Relaxed structures: Hf3Zr3NbN7

In Hf3Zr3NbN7, one N atom in 21 (site 5 of 7) was replaced by O or Cl. All runs used one cell of 42 atoms, in which the atoms and the lattice relaxed.

Hf3Zr3NbN7 (Cm), relaxed in r2SCAN:
{"group": "Cm", "cell": {"a": 5.556, "b": 3.207, "c": 18.407, "beta": 95.77}, "sites": [["Hf", "2a", 0.1425, 0, 0.4279], ["Hf", "2a", 0.2138, 0.5, 0.1419], ["Hf", "2a", 0.4285, 0, 0.2848], ["N", "2a", 0.0712, 0, 0.2134], ["N", "2a", 0.1421, 0.5, 0.9264], ["N", "2a", 0.2152, 0, 0.6455], ["N", "2a", 0.2854, 0.5, 0.3563], ["N", "2a", 0.3575, 0, 0.0724], ["N", "2a", 0.4298, 0.5, 0.7893], ["N", "2a", 0.4989, 0, 0.4967], ["Nb", "2a", 0.286, 0, 0.858], ["Zr", "2a", 0.0727, 0.5, 0.718], ["Zr", "2a", 0.3574, 0.5, 0.5721], ["Zr", "2a", 0.4991, 0.5, 0.9971]]}

Hf3Zr3NbN7 (Cm), relaxed in PBEsol:
{"group": "Cm", "cell": {"a": 5.519, "b": 3.186, "c": 18.291, "beta": 95.77}, "sites": [["Hf", "2a", 0.1425, 0, 0.4281], ["Hf", "2a", 0.2137, 0.5, 0.1417], ["Hf", "2a", 0.4285, 0, 0.2849], ["N", "2a", 0.0711, 0, 0.2134], ["N", "2a", 0.1419, 0.5, 0.9258], ["N", "2a", 0.2152, 0, 0.6455], ["N", "2a", 0.2854, 0.5, 0.3564], ["N", "2a", 0.3572, 0, 0.0717], ["N", "2a", 0.43, 0.5, 0.7898], ["N", "2a", 0.4992, 0, 0.4976], ["Nb", "2a", 0.2859, 0, 0.8579], ["Zr", "2a", 0.0727, 0.5, 0.7181], ["Zr", "2a", 0.3575, 0.5, 0.5724], ["Zr", "2a", 0.499, 0.5, 0.997]]}

Hf3Zr3NbN7 (Cm), relaxed in HSE06:
{"group": "Cm", "cell": {"a": 5.535, "b": 3.194, "c": 18.34, "beta": 95.78}, "sites": [["Hf", "2a", 0.1427, 0, 0.4285], ["Hf", "2a", 0.2136, 0.5, 0.1413], ["Hf", "2a", 0.4285, 0, 0.2848], ["N", "2a", 0.071, 0, 0.213], ["N", "2a", 0.1419, 0.5, 0.926], ["N", "2a", 0.2153, 0, 0.6461], ["N", "2a", 0.2855, 0.5, 0.3566], ["N", "2a", 0.3571, 0, 0.071], ["N", "2a", 0.4298, 0.5, 0.7892], ["N", "2a", 0.4994, 0, 0.498], ["Nb", "2a", 0.2859, 0, 0.8578], ["Zr", "2a", 0.0729, 0.5, 0.7185], ["Zr", "2a", 0.3577, 0.5, 0.5728], ["Zr", "2a", 0.4988, 0.5, 0.9962]]}

O substituting for N (site 5 of 7) in Hf3Zr3NbN7 (Cm), 1 in 21, relaxed in r2SCAN:
42
Lattice="-0.0005 5.5602 -0.0004 4.815 -2.7805 -0.0004 -1.6026 -0.9253 -18.3104" pbc="T T T"
N 3.213 -1.845 -16.99
N 1.614 0.925 -16.99
N -0.006 3.704 -16.986
Hf 0.005 0.003 -15.728
Hf 3.209 -0.001 -15.683
Hf 1.61 2.783 -15.728
N 1.623 -0.917 -14.397
N 3.21 1.838 -14.397
N -0.012 1.861 -14.397
Hf 3.209 -1.942 -13.126
Hf 1.528 0.97 -13.126
Hf 0.079 3.753 -13.133
N 0.002 -0.001 -11.781
O 3.211 0 -11.8
N 1.605 2.782 -11.782
Hf 1.53 -0.97 -10.439
Hf 0.077 1.813 -10.447
Hf 3.213 1.94 -10.447
N 3.212 -1.834 -9.228
N 1.622 0.919 -9.228
N -0.017 3.697 -9.228
Zr 3.216 0.003 -7.86
Zr -0.002 -0.002 -7.821
Zr 1.602 2.779 -7.821
N 1.615 -0.921 -6.487
N 3.209 1.844 -6.482
N -0.008 1.857 -6.482
Zr 3.21 -1.855 -5.161
Zr 1.604 0.927 -5.161
Zr 0.002 3.708 -5.157
N 0 0.004 -3.854
N 3.208 -0.001 -3.859
N 1.608 2.778 -3.854
Nb 1.607 -0.926 -2.599
Nb 3.212 1.85 -2.599
Nb -0.002 1.858 -2.599
N 3.21 -1.857 -1.349
N 1.602 0.929 -1.349
N 0.003 3.709 -1.346
Zr -0.001 0 -0.054
Zr 3.209 -0.001 -0.058
Zr 1.604 2.779 -0.054

O substituting for N (site 5 of 7) in Hf3Zr3NbN7 (Cm), 1 in 21, relaxed in PBEsol:
42
Lattice="-0.0008 5.5229 -0.0003 4.7826 -2.7622 -0.0003 -1.5921 -0.9192 -18.1935" pbc="T T T"
N 3.191 -1.834 -16.893
N 1.602 0.919 -16.893
N -0.006 3.679 -16.89
Hf 0.004 0.003 -15.63
Hf 3.187 -0.001 -15.592
Hf 1.598 2.763 -15.631
N 1.607 -0.913 -14.306
N -0.009 1.847 -14.306
N 3.189 1.83 -14.306
Hf 3.188 -1.918 -13.038
Hf 1.527 0.958 -13.038
Hf 0.068 3.722 -13.044
N 0.002 0 -11.707
O 3.189 0 -11.718
N 1.594 2.763 -11.707
Hf 1.527 -0.959 -10.373
Hf 0.068 1.805 -10.379
Hf 3.191 1.918 -10.379
N 3.19 -1.827 -9.151
N 1.608 0.914 -9.151
N -0.013 3.675 -9.151
Zr -0.002 -0.001 -7.767
Zr 3.192 0.002 -7.802
Zr 1.592 2.76 -7.767
N 1.603 -0.916 -6.448
N -0.007 1.844 -6.444
N 3.187 1.833 -6.444
Zr 3.189 -1.842 -5.129
Zr 1.593 0.921 -5.129
Zr 0.001 3.683 -5.126
N 0 0.002 -3.822
N 3.187 -0.001 -3.826
N 1.595 2.76 -3.822
Nb 1.596 -0.919 -2.585
Nb -0.002 1.843 -2.586
Nb 3.189 1.838 -2.586
N 3.189 -1.844 -1.351
N 1.592 0.922 -1.351
N 0.002 3.683 -1.35
Zr -0.001 0 -0.055
Zr 3.188 -0.001 -0.058
Zr 1.594 2.76 -0.055

O substituting for N (site 5 of 7) in Hf3Zr3NbN7 (Cm), 1 in 21, relaxed in HSE06:
42
Lattice="-0.0007 5.5397 -0.0005 4.7972 -2.7705 -0.0005 -1.5962 -0.9216 -18.2388" pbc="T T T"
N 3.202 -1.839 -16.949
N 1.608 0.923 -16.949
N -0.006 3.69 -16.943
Hf 0.007 0.005 -15.68
Hf 1.606 2.773 -15.68
Hf 3.195 -0.002 -15.633
N 1.616 -0.914 -14.348
N 3.199 1.835 -14.348
N -0.01 1.853 -14.347
Hf 3.197 -1.932 -13.072
Hf 1.524 0.964 -13.072
Hf 0.079 3.739 -13.081
N 0.003 -0.001 -11.73
O 3.198 0 -11.748
N 1.6 2.772 -11.731
Hf 1.525 -0.966 -10.387
Hf 0.076 1.808 -10.397
Hf 3.202 1.931 -10.398
N 3.2 -1.829 -9.169
N 1.616 0.916 -9.169
N -0.016 3.684 -9.169
Zr -0.003 -0.002 -7.777
Zr 3.206 0.004 -7.817
Zr 1.595 2.768 -7.777
N 1.61 -0.917 -6.452
N 3.196 1.837 -6.445
N -0.009 1.85 -6.445
Zr 3.199 -1.849 -5.134
Zr 1.598 0.925 -5.134
Zr 0.001 3.694 -5.128
N 0 0.005 -3.839
N 3.195 -0.002 -3.848
N 1.603 2.768 -3.839
Nb 1.604 -0.921 -2.592
Nb 3.202 1.837 -2.593
Nb -0.006 1.855 -2.592
N 3.198 -1.853 -1.351
N 1.593 0.926 -1.351
N 0.006 3.697 -1.348
Zr -0.002 0 -0.07
Zr 3.198 0 -0.076
Zr 1.598 2.768 -0.07

Cl substituting for N (site 5 of 7) in Hf3Zr3NbN7 (Cm), 1 in 21, relaxed in PBEsol:
42
Lattice="-0.0004 5.5644 -0.0004 4.8187 -2.7826 -0.0004 -1.6037 -0.9259 -18.3224" pbc="T T T"
N 3.217 -1.851 -17.069
N 1.612 0.929 -17.069
N -0.003 3.708 -17.067
Hf 0.005 0.001 -15.814
Hf 3.213 0 -15.754
Hf 1.609 2.785 -15.814
N 1.666 -0.893 -14.492
N 3.214 1.791 -14.492
N -0.054 1.888 -14.492
Hf 3.211 -2.068 -13.248
Hf 1.421 1.033 -13.248
Hf 0.188 3.818 -13.249
N 0.001 0.001 -11.786
Cl 3.214 0.001 -11.804
N 1.608 2.783 -11.786
Hf 1.426 -1.031 -10.329
Hf 0.182 1.754 -10.33
Hf 3.216 2.063 -10.33
N 3.214 -1.785 -9.135
N 1.668 0.893 -9.135
N -0.061 3.674 -9.135
Zr 0 -0.003 -7.751
Zr 3.216 0.002 -7.806
Zr 1.604 2.784 -7.751
N 1.614 -0.923 -6.436
N 3.211 1.85 -6.435
N -0.005 1.856 -6.435
Zr 3.212 -1.857 -5.129
Zr 1.604 0.928 -5.129
Zr 0.002 3.711 -5.129
N 0 0.003 -3.83
N 3.211 -0.001 -3.838
N 1.608 2.78 -3.831
Nb 1.61 -0.926 -2.604
Nb 3.215 1.848 -2.603
Nb -0.004 1.861 -2.603
N 3.213 -1.859 -1.379
N 1.603 0.93 -1.379
N 0.004 3.712 -1.377
Zr 0 0 -0.094
Zr 3.212 0 -0.094
Zr 1.606 2.782 -0.095

Cl substituting for N (site 5 of 7) in Hf3Zr3NbN7 (Cm), 1 in 21, relaxed in r2SCAN (second run):
42
Lattice="-0.0001 5.6105 -0.0005 4.8587 -2.8054 -0.0005 -1.6166 -0.9333 -18.4331" pbc="T T T"
N 3.249 -1.869 -17.158
N 1.625 0.943 -17.158
N -0.005 3.737 -17.156
Hf 0.013 -0.002 -15.91
Hf 1.624 2.818 -15.91
Hf 3.236 -0.002 -15.84
N 1.693 -0.893 -14.578
N 3.241 1.797 -14.586
N -0.063 1.908 -14.586
Hf 3.239 -2.105 -13.343
Hf 1.416 1.052 -13.343
Hf 0.211 3.862 -13.341
N 0.004 0.002 -11.854
Cl 3.241 0.001 -11.886
N 1.623 2.807 -11.854
Hf 1.424 -1.048 -10.375
Hf 0.199 1.759 -10.379
Hf 3.242 2.098 -10.379
N 3.241 -1.782 -9.21
N 1.697 0.892 -9.21
N -0.077 3.696 -9.211
Zr 3.243 0.002 -7.853
Zr 0 -0.002 -7.805
Zr 1.618 2.806 -7.806
N 1.623 -0.933 -6.468
N 0 1.869 -6.466
N 3.238 1.871 -6.467
Zr 3.24 -1.88 -5.16
Zr 1.611 0.941 -5.16
Zr 0.01 3.746 -5.163
N 3.243 0.002 -3.956
N -0.001 0 -3.83
N 1.619 2.804 -3.83
Nb 1.733 -0.87 -2.602
Nb 3.234 1.738 -2.593
Nb -0.116 1.932 -2.593
N 3.237 -1.955 -1.378
N 1.545 0.975 -1.378
N 0.072 3.782 -1.381
Zr 0 -0.002 -0.095
Zr 3.239 0 -0.12
Zr 1.618 2.806 -0.096

Cl substituting for N (site 5 of 7) in Hf3Zr3NbN7 (Cm), 1 in 21, relaxed in HSE06:
42
Lattice="-0.0004 5.5877 -0.0006 4.8389 -2.7942 -0.0006 -1.6094 -0.9292 -18.3661" pbc="T T T"
N 3.24 -1.863 -17.118
N 1.62 0.943 -17.118
N -0.01 3.72 -17.113
Hf 0.013 -0.002 -15.863
Hf 1.618 2.806 -15.864
Hf 3.222 -0.002 -15.795
N 1.68 -0.892 -14.533
N 3.227 1.798 -14.541
N -0.055 1.896 -14.541
Hf 3.226 -2.087 -13.288
Hf 1.419 1.043 -13.288
Hf 0.205 3.844 -13.285
N 0.005 0.003 -11.804
Cl 3.228 0.001 -11.835
N 1.618 2.797 -11.805
Hf 1.424 -1.04 -10.33
Hf 0.192 1.757 -10.336
Hf 3.23 2.082 -10.337
N 3.228 -1.781 -9.155
N 1.685 0.892 -9.155
N -0.071 3.684 -9.155
Zr 0 -0.003 -7.766
Zr 3.231 0.003 -7.811
Zr 1.61 2.795 -7.766
N 1.616 -0.93 -6.434
N 0 1.86 -6.431
N 3.224 1.864 -6.431
Zr 3.227 -1.871 -5.133
Zr 1.606 0.936 -5.133
Zr 0.008 3.73 -5.135
N 3.23 0.002 -3.944
N -0.002 0 -3.816
N 1.612 2.792 -3.817
Nb 1.726 -0.866 -2.599
Nb 3.221 1.729 -2.589
Nb -0.118 1.925 -2.588
N 3.223 -1.946 -1.383
N 1.539 0.97 -1.383
N 0.07 3.766 -1.385
Zr 0 -0.002 -0.115
Zr 3.226 0 -0.129
Zr 1.611 2.795 -0.115
